Relaxed structures: Sr2Zn3Al4Si

One point defect at a time was put into Sr2Zn3Al4Si: Al vacancy (site 1 of 3); Zn interstitial; H interstitial. The perfect cell has 30 atoms. Its lattice was held, and the atoms relaxed.

Sr2Zn3Al4Si (P-4m2), relaxed in r2SCAN+D3(BJ)-ATM:
{"group": "P-4m2", "cell": {"a": 4.284, "c": 10.972}, "sites": [["Al", "1c", 0.5, 0.5, 0.5], ["Al", "1d", 0, 0, 0.5], ["Al", "2g", 0, 0.5, 0.1304], ["Si", "1b", 0.5, 0.5, 0], ["Sr", "2g", 0, 0.5, 0.7549], ["Zn", "1a", 0, 0, 0], ["Zn", "2g", 0, 0.5, 0.3629]]}

A neutral Al vacancy (site 1 of 3) in Sr2Zn3Al4Si (P-4m2), 30-atom cell, relaxed in r2SCAN:
{"group": "C222", "cell": {"a": 6.093, "b": 18.278, "c": 11.012}, "sites": [["Al", "2c", 0, 0.5, 0.5], ["Al", "4h", 0, 0.1715, 0.5], ["Al", "4h", 0, 0.3284, 0.5], ["Al", "4k", 0.25, 0.25, 0.8751], ["Al", "8l", 0.2482, 0.0811, 0.1343], ["Si", "2a", 0, 0, 0], ["Si", "4g", 0, 0.3368, 0], ["Sr", "4k", 0.25, 0.25, 0.242], ["Sr", "8l", 0.2484, 0.4165, 0.7486], ["Zn", "2b", 0, 0.5, 0], ["Zn", "4g", 0, 0.1624, 0], ["Zn", "4k", 0.25, 0.25, 0.6429], ["Zn", "8l", 0.25, 0.0844, 0.3723]]}

A neutral Al vacancy (site 1 of 3) in Sr2Zn3Al4Si (P-4m2), 30-atom cell, relaxed in PBEsol:
{"group": "C222", "cell": {"a": 6.051, "b": 18.154, "c": 10.907}, "sites": [["Al", "2c", 0, 0.5, 0.5], ["Al", "4h", 0, 0.1716, 0.5], ["Al", "4h", 0, 0.3292, 0.5], ["Al", "4k", 0.25, 0.25, 0.8756], ["Al", "8l", 0.2475, 0.0806, 0.1374], ["Si", "2a", 0, 0, 0], ["Si", "4g", 0, 0.3382, 0], ["Sr", "4k", 0.25, 0.25, 0.2415], ["Sr", "8l", 0.2466, 0.416, 0.7492], ["Zn", "2b", 0, 0.5, 0], ["Zn", "4g", 0, 0.1613, 0], ["Zn", "4k", 0.25, 0.25, 0.6434], ["Zn", "8l", 0.2442, 0.0828, 0.3741]]}

A neutral Al vacancy (site 1 of 3) in Sr2Zn3Al4Si (P-4m2), 30-atom cell, relaxed in r2SCAN+D3(BJ)-ATM:
{"group": "C222", "cell": {"a": 6.058, "b": 18.174, "c": 10.972}, "sites": [["Al", "2c", 0, 0.5, 0.5], ["Al", "4h", 0, 0.1715, 0.5], ["Al", "4h", 0, 0.3288, 0.5], ["Al", "4k", 0.25, 0.25, 0.875], ["Al", "8l", 0.2478, 0.081, 0.1351], ["Si", "2a", 0, 0, 0], ["Si", "4g", 0, 0.3371, 0], ["Sr", "4k", 0.25, 0.25, 0.2422], ["Sr", "8l", 0.2481, 0.4164, 0.7485], ["Zn", "2b", 0, 0.5, 0], ["Zn", "4g", 0, 0.1622, 0], ["Zn", "4k", 0.25, 0.25, 0.643], ["Zn", "8l", 0.2485, 0.0839, 0.3725]]}

A neutral Zn interstitial in Sr2Zn3Al4Si (P-4m2), 30-atom cell, relaxed in r2SCAN:
31
Lattice="-4.3081 -4.3081 0 -4.3081 8.6161 0 0 0 -11.0121" pbc="T T T"
Zn -4.308 4.308 -10.949
Al -2.154 0 -9.777
Al -6.424 0.214 -9.518
Al -6.5 4.094 -9.518
Sr -3.907 2.175 -8.485
Sr -4.709 6.442 -8.485
Sr -4.308 -2.154 -8.374
Zn -6.462 2.154 -7.644
Zn -2.154 0 -7.088
Zn -6.41 -0.089 -6.898
Zn -6.515 4.397 -6.898
Al -2.165 -2.09 -5.502
Al -4.245 0.04 -5.49
Al -0.063 -0.04 -5.49
Al -2.143 2.09 -5.502
Al -4.308 4.308 -5.486
Al -6.462 2.154 -5.219
Zn -4.308 -2.154 -4.012
Zn -4.234 2.174 -3.952
Zn -4.382 6.442 -3.952
Sr -6.439 0.005 -2.714
Sr -2.154 0 -2.67
Sr -6.486 4.303 -2.714
Al -4.308 -2.154 -1.45
Al -4.251 2.192 -1.436
Al -4.365 6.424 -1.436
Si -6.462 2.154 -0.129
Zn -4.402 0.014 -0.037
Si -2.098 2.29 -0.018
Zn -8.522 4.294 -0.037
Si -6.518 6.326 -0.018

A neutral Zn interstitial in Sr2Zn3Al4Si (P-4m2), 30-atom cell, relaxed in PBEsol:
31
Lattice="-4.2789 -4.2789 0 -4.2789 8.5578 0 0 0 -10.9075" pbc="T T T"
Zn -4.279 4.279 -10.844
Al -2.139 0 -9.693
Al -6.383 0.21 -9.408
Al -6.454 4.069 -9.408
Sr -3.888 2.157 -8.421
Sr -4.67 6.4 -8.421
Sr -4.279 -2.139 -8.303
Zn -6.418 2.139 -7.548
Zn -2.139 0 -7.047
Zn -2.087 4.171 -6.835
Zn -6.471 4.387 -6.835
Al -2.153 -2.065 -5.45
Al -2.126 2.065 -5.45
Al -4.216 0.043 -5.441
Al -0.063 -0.043 -5.441
Al -4.279 4.279 -5.438
Al -6.418 2.139 -5.135
Zn -4.279 -2.139 -3.978
Zn -4.195 2.159 -3.909
Zn -4.363 6.399 -3.909
Sr -6.396 0.006 -2.684
Sr -6.44 4.273 -2.684
Sr -2.139 0 -2.64
Al -4.279 -2.139 -1.458
Al -4.215 2.175 -1.425
Al -4.342 6.383 -1.425
Si -6.418 2.139 -0.131
Zn -4.378 0.007 -0.041
Si -2.073 2.295 -0.012
Zn -8.459 4.272 -0.041
Si -6.484 6.263 -0.012

A neutral Zn interstitial in Sr2Zn3Al4Si (P-4m2), 30-atom cell, relaxed in r2SCAN+D3(BJ)-ATM:
31
Lattice="-4.2836 -4.2836 0 -4.2836 8.5671 0 0 0 -10.9718" pbc="T T T"
Zn -4.284 4.284 -10.908
Al -2.142 0 -9.737
Al -6.387 0.21 -9.479
Al -6.463 4.074 -9.479
Sr -3.887 2.162 -8.451
Sr -4.68 6.406 -8.451
Sr -4.284 -2.142 -8.343
Zn -6.425 2.142 -7.616
Zn -2.142 0 -7.066
Zn -6.373 -0.092 -6.876
Zn -6.478 4.376 -6.876
Al -2.154 -2.078 -5.481
Al -4.222 0.039 -5.47
Al -0.062 -0.039 -5.47
Al -2.129 2.078 -5.481
Al -4.284 4.284 -5.468
Al -6.425 2.142 -5.199
Zn -4.284 -2.142 -3.994
Zn -4.209 2.162 -3.937
Zn -4.358 6.405 -3.937
Sr -6.402 0.006 -2.706
Sr -2.142 0 -2.661
Sr -6.449 4.277 -2.706
Al -4.284 -2.142 -1.448
Al -4.227 2.181 -1.435
Al -4.34 6.386 -1.435
Si -6.425 2.142 -0.128
Zn -4.377 0.015 -0.038
Si -2.087 2.279 -0.017
Zn -8.474 4.269 -0.038
Si -6.48 6.289 -0.017

A neutral H interstitial in Sr2Zn3Al4Si (P-4m2), 30-atom cell, relaxed in r2SCAN:
31
Lattice="-4.3081 -4.3081 0 -4.3081 8.6161 0 0 0 -11.0121" pbc="T T T"
Al -2.154 0 -9.608
Al -6.46 4.317 -9.621
Al -2.157 4.299 -9.621
Sr -4.308 -2.154 -8.338
Sr -4.308 2.157 -8.325
Sr -4.308 6.459 -8.325
Zn -2.154 0 -7.053
H -6.462 2.154 -7.144
Zn -2.15 4.258 -7.044
Zn -6.466 4.358 -7.044
Al -4.319 -4.286 -5.515
Al -2.174 -2.117 -5.511
Al -4.298 -0.023 -5.515
Al -2.134 2.117 -5.511
Al -4.308 4.308 -5.513
Al -6.462 2.154 -5.411
Zn -4.308 -2.154 -4.007
Zn -4.28 2.151 -4.035
Zn -4.336 6.465 -4.035
Sr -2.154 0 -2.704
Sr -6.463 4.323 -2.72
Sr -2.154 4.293 -2.72
Al -4.308 -2.154 -1.454
Al -4.32 2.155 -1.466
Al -4.296 6.461 -1.466
Si -2.151 -2.149 -0.029
Zn -4.304 0.007 -0.031
Si -2.157 2.149 -0.029
Si -6.462 2.154 -0.022
Zn -4.308 4.308 -0.04
Zn -4.312 8.609 -0.031

A neutral H interstitial in Sr2Zn3Al4Si (P-4m2), 30-atom cell, relaxed in PBEsol:
31
Lattice="-4.2789 -4.2789 0 -4.2789 8.5578 0 0 0 -10.9075" pbc="T T T"
Al -2.139 0 -9.505
Al -6.418 4.282 -9.512
Al -2.14 4.276 -9.512
Sr -4.279 -2.139 -8.264
Sr -4.272 2.144 -8.25
Sr -4.285 6.414 -8.25
H -6.418 2.139 -7.118
Zn -2.139 0 -6.984
Zn -2.134 4.246 -6.974
Zn -6.424 4.312 -6.974
Al -2.16 -2.111 -5.463
Al -4.268 -0.018 -5.463
Al -0.01 0.018 -5.463
Al -2.119 2.111 -5.463
Al -4.279 4.279 -5.464
Al -6.418 2.139 -5.35
Zn -4.279 -2.139 -3.967
Zn -4.245 2.138 -3.993
Zn -4.312 6.419 -3.993
Sr -2.139 0 -2.673
Sr -6.421 4.292 -2.689
Sr -2.137 4.266 -2.689
Al -4.29 2.144 -1.465
Al -4.268 6.414 -1.465
Al -4.279 -2.139 -1.446
Zn -4.277 0.011 -0.031
Si -6.418 2.139 -0.023
Si -2.146 2.138 -0.026
Zn -4.279 4.279 -0.035
Si -6.412 6.42 -0.026
Zn -4.281 8.547 -0.031

A neutral H interstitial in Sr2Zn3Al4Si (P-4m2), 30-atom cell, relaxed in r2SCAN+D3(BJ)-ATM:
31
Lattice="-4.2836 -4.2836 0 -4.2836 8.5671 0 0 0 -10.9718" pbc="T T T"
Al -2.142 0 -9.569
Al -6.423 4.291 -9.579
Al -2.144 4.276 -9.579
Sr -4.284 -2.142 -8.305
Sr -4.281 2.145 -8.294
Sr -4.286 6.422 -8.294
H -6.425 2.142 -7.124
Zn -2.142 0 -7.029
Zn -2.138 4.239 -7.019
Zn -6.429 4.328 -7.019
Al -2.16 -2.108 -5.492
Al -4.273 -0.021 -5.495
Al -0.01 0.021 -5.495
Al -2.123 2.108 -5.492
Al -4.284 4.284 -5.493
Al -6.425 2.142 -5.39
Zn -4.284 -2.142 -3.992
Zn -4.255 2.139 -4.017
Zn -4.312 6.428 -4.017
Sr -2.142 0 -2.695
Sr -6.426 4.298 -2.712
Sr -2.141 4.27 -2.712
Al -4.284 -2.142 -1.453
Al -4.295 2.143 -1.465
Al -4.272 6.424 -1.465
Si -2.138 -2.139 -0.028
Zn -4.281 0.007 -0.031
Si -6.425 2.142 -0.022
Si -2.145 2.139 -0.028
Zn -4.284 4.284 -0.039
Zn -4.286 8.56 -0.031
